Relaxed structures: In4Al4As3Sb5

One point defect at a time was put into In4Al4As3Sb5: Al vacancy (next to 2 As and 2 Sb); In interstitial. The perfect cell has 32 atoms. Its lattice was held, and the atoms relaxed.

In4Al4As3Sb5 (Cm), relaxed in LDA (CP2K):
{"group": "Cm", "cell": {"a": 12.187, "b": 8.655, "c": 8.646, "beta": 90.01}, "sites": [["Al", "4b", 0.2481, 0.2615, 0.0129], ["Al", "4b", 0.2563, 0.2493, 0.4859], ["As", "2a", 0.1345, 0.5, 0.01], ["As", "4b", 0.3653, 0.2499, 0.2456], ["In", "2a", 0.0048, 0, 0.75], ["In", "2a", 0.0082, 0.5, 0.7636], ["In", "2a", 0.4871, 0.5, 0.2483], ["In", "2a", 0.4918, 0, 0.2402], ["Sb", "2a", 0.1332, 0.5, 0.494], ["Sb", "2a", 0.1342, 0, 0.4906], ["Sb", "2a", 0.1351, 0, 0.008], ["Sb", "4b", 0.3659, 0.2499, 0.7531]]}

A neutral Al vacancy (next to 2 As and 2 Sb) in In4Al4As3Sb5 (Cm), 32-atom cell, relaxed in r2SCAN (our DFT code):
31
Lattice="0 -8.7517 0 -6.1735 4.3759 -8.7373 6.1761 4.3759 -8.7392" pbc="T T T"
In -0.038 4.296 -15.485
In -0.035 -0.106 -15.401
Sb 1.631 4.397 -13.18
Sb 1.621 0.057 -13.122
Sb -1.667 -2.153 -10.918
In -0.109 0.164 -10.856
Sb 4.564 2.146 -10.902
Sb 4.544 -2.257 -10.839
In 0.085 4.377 -10.821
Sb -1.933 2.37 -10.747
As -4.414 -0.043 -8.671
Sb -4.108 4.059 -8.718
As 1.619 -4.385 -8.636
Al 3.026 -2.313 -8.595
Al -3.148 -2.15 -8.633
Sb 1.615 0.028 -8.638
Al 3.067 2.305 -8.639
In -0.138 -4.378 -6.587
As 4.567 -2.268 -6.624
As -1.655 -2.149 -6.607
In -0.339 0.164 -6.587
As 4.561 2.132 -6.644
As -1.847 2.342 -6.629
Al -2.988 -2.152 -4.507
Al 3.186 -2.157 -4.527
Sb 1.63 0.032 -4.512
Al 3.194 2.203 -4.55
Sb 1.662 -4.361 -4.409
Al -3 2.226 -4.449
In 0.18 -0.054 -2.096
In 0.167 -4.453 -1.999

A neutral Al vacancy (next to 2 As and 2 Sb) in In4Al4As3Sb5 (Cm), 32-atom cell, relaxed in PBEsol (our DFT code):
31
Lattice="0 -8.7234 0 -6.1394 4.3617 -8.715 6.1413 4.3617 -8.7164" pbc="T T T"
In -0.016 4.294 -15.471
In -0.028 -0.097 -15.369
Sb 1.609 0.057 -13.08
Sb 1.611 4.385 -13.145
Sb -1.676 -2.165 -10.883
Sb 4.548 2.14 -10.873
Sb 4.536 -2.251 -10.813
In -0.119 0.153 -10.821
In 0.064 4.33 -10.796
Sb -1.968 2.337 -10.678
As -4.326 0.036 -8.656
Sb -4.034 3.989 -8.657
As 1.596 -4.37 -8.618
Al 3.009 -2.303 -8.579
Al -3.168 -2.15 -8.607
Sb 1.603 0.031 -8.606
Al 3.051 2.303 -8.622
As -1.889 2.349 -6.673
In -0.151 -4.366 -6.577
As 4.559 -2.25 -6.616
As -1.649 -2.139 -6.599
In -0.36 0.179 -6.571
As 4.548 2.125 -6.634
Al 3.177 -2.151 -4.513
Al -2.967 -2.14 -4.493
Sb 1.61 0.03 -4.498
Al 3.178 2.194 -4.544
Sb 1.643 -4.348 -4.404
Al -2.977 2.219 -4.443
In 0.207 -0.059 -2.053
In 0.182 -4.434 -1.978

A neutral Al vacancy (next to 2 As and 2 Sb) in In4Al4As3Sb5 (Cm), 32-atom cell, relaxed in LDA (CP2K):
31
Lattice="0 -8.6546 0 -6.0931 4.3273 -8.6453 6.0941 4.3273 -8.646" pbc="T T T"
In -0.012 4.27 -15.343
In -0.034 -0.087 -15.243
Al -2.94 2.187 -13.114
Sb 1.6 0.049 -12.981
Sb 1.602 4.346 -13.038
Sb -1.656 -2.151 -10.792
Sb 4.512 2.126 -10.784
Sb 4.501 -2.222 -10.73
In -0.107 0.144 -10.744
In 0.057 4.284 -10.712
Sb -1.944 2.294 -10.594
As 1.588 -4.338 -8.554
As -4.283 0.052 -8.589
Al 3.03 2.277 -8.552
Sb -4.04 3.994 -8.583
Al 2.987 -2.282 -8.517
Al -3.139 -2.122 -8.54
Sb 1.591 0.028 -8.542
As 4.52 -2.223 -6.561
As 4.508 2.113 -6.571
As -1.879 2.317 -6.627
In -0.152 -4.34 -6.53
As -1.638 -2.125 -6.542
In -0.342 0.17 -6.515
Al -2.95 -2.128 -4.451
Sb 1.604 0.024 -4.453
Al 3.148 2.174 -4.494
Sb 1.63 -4.317 -4.373
Al -2.955 2.197 -4.409
In 0.182 -4.39 -1.967
In 0.192 -0.053 -2.042

A neutral In interstitial in In4Al4As3Sb5 (Cm), 32-atom cell, relaxed in r2SCAN (our DFT code):
33
Lattice="0 -8.7517 0 -6.1735 4.3759 -8.7373 6.1761 4.3759 -8.7392" pbc="T T T"
In -0.221 -0.05 -15.388
In -0.159 4.428 -15.391
Sb 1.719 -0.115 -13.212
In -0.039 2.278 -13.168
Sb 1.808 4.558 -13.15
Sb -1.729 -2.202 -10.907
In 0.015 -0.047 -10.902
Sb 4.511 2.179 -10.894
Sb 4.644 -2.17 -10.845
In 0.05 4.396 -10.799
Sb -1.804 2.156 -10.748
Al 2.981 -2.338 -8.771
Sb 1.665 -0.015 -8.697
Al 3.038 2.288 -8.653
As 1.632 4.345 -8.701
Sb -4.483 -4.39 -8.644
Al -3.119 -2.081 -8.591
As -4.505 -0.008 -8.577
Al -3.154 2.059 -8.425
In -0.066 -4.328 -6.658
As 4.385 -2.225 -6.748
As -1.666 -2.19 -6.591
In -0.136 -0.036 -6.574
As -1.538 2.202 -6.585
As 4.437 2.191 -6.609
Al -2.717 -6.51 -4.458
Al -3.003 -2.177 -4.497
Al 3.148 -2.198 -4.52
Sb 1.663 -0.016 -4.452
Al 3.123 2.184 -4.511
Sb 1.633 -4.372 -4.412
In 0.09 -0.045 -2.171
In 0.161 -4.322 -2.014

A neutral In interstitial in In4Al4As3Sb5 (Cm), 32-atom cell, relaxed in PBEsol (our DFT code):
33
Lattice="0 -8.7234 0 -6.1394 4.3617 -8.715 6.1413 4.3617 -8.7164" pbc="T T T"
In -0.164 4.407 -15.351
In -0.218 -0.045 -15.339
Sb 1.717 -0.143 -13.18
In -0.03 2.242 -13.118
Sb 1.779 4.557 -13.129
Sb -1.724 -2.195 -10.88
In 0.013 -0.045 -10.879
Sb 4.471 2.173 -10.875
Sb 4.64 -2.161 -10.804
In 0.045 4.377 -10.781
Sb -1.807 2.151 -10.711
Al 2.963 -2.322 -8.754
Sb 1.658 -0.009 -8.677
As 1.616 4.337 -8.682
Sb -4.457 -4.374 -8.62
Al -3.103 -2.071 -8.575
As -4.494 -0.007 -8.557
Al 3.021 2.287 -8.631
Al -3.147 2.052 -8.386
As 4.366 -2.205 -6.725
In -0.064 -4.301 -6.643
As -1.664 -2.183 -6.573
In -0.133 -0.047 -6.561
As -1.505 2.197 -6.576
As 4.417 2.181 -6.59
Al -3.011 -2.173 -4.49
Al 3.135 -2.189 -4.501
Al 3.105 2.18 -4.497
Al -2.665 -6.499 -4.442
Sb 1.62 -4.354 -4.403
Sb 1.651 -0.017 -4.442
In 0.094 -0.057 -2.165
In 0.161 -4.289 -2.015

A neutral In interstitial in In4Al4As3Sb5 (Cm), 32-atom cell, relaxed in LDA (CP2K):
33
Lattice="0 -8.6546 0 -6.0931 4.3273 -8.6453 6.0941 4.3273 -8.646" pbc="T T T"
In -0.213 -0.042 -15.207
In -0.154 4.367 -15.234
Sb 1.705 -0.133 -13.067
In -0.043 2.229 -13.019
Sb 1.77 4.513 -13.026
Sb -1.7 -2.179 -10.792
In 0.01 -0.037 -10.791
Sb 4.442 2.156 -10.785
Sb 4.595 -2.144 -10.724
In 0.049 4.338 -10.699
Sb -1.794 2.139 -10.622
Al 2.939 -2.295 -8.689
Sb 1.641 -0.008 -8.606
Al 3.002 2.26 -8.563
As 1.614 4.302 -8.614
Sb -4.429 -4.338 -8.549
Al -3.075 -2.064 -8.512
As -4.452 -0.009 -8.5
Al -3.127 2.043 -8.324
As 4.324 -2.186 -6.67
In -0.061 -4.272 -6.592
As -1.651 -2.167 -6.519
In -0.132 -0.043 -6.504
As -1.506 2.18 -6.519
As 4.384 2.16 -6.533
Al 3.102 -2.171 -4.458
Al 3.083 2.159 -4.453
Al -2.661 -6.447 -4.404
Sb 1.614 -4.324 -4.371
Al -2.985 -2.157 -4.447
Sb 1.639 -0.014 -4.402
In 0.09 -0.052 -2.145
In 0.156 -4.262 -2.008
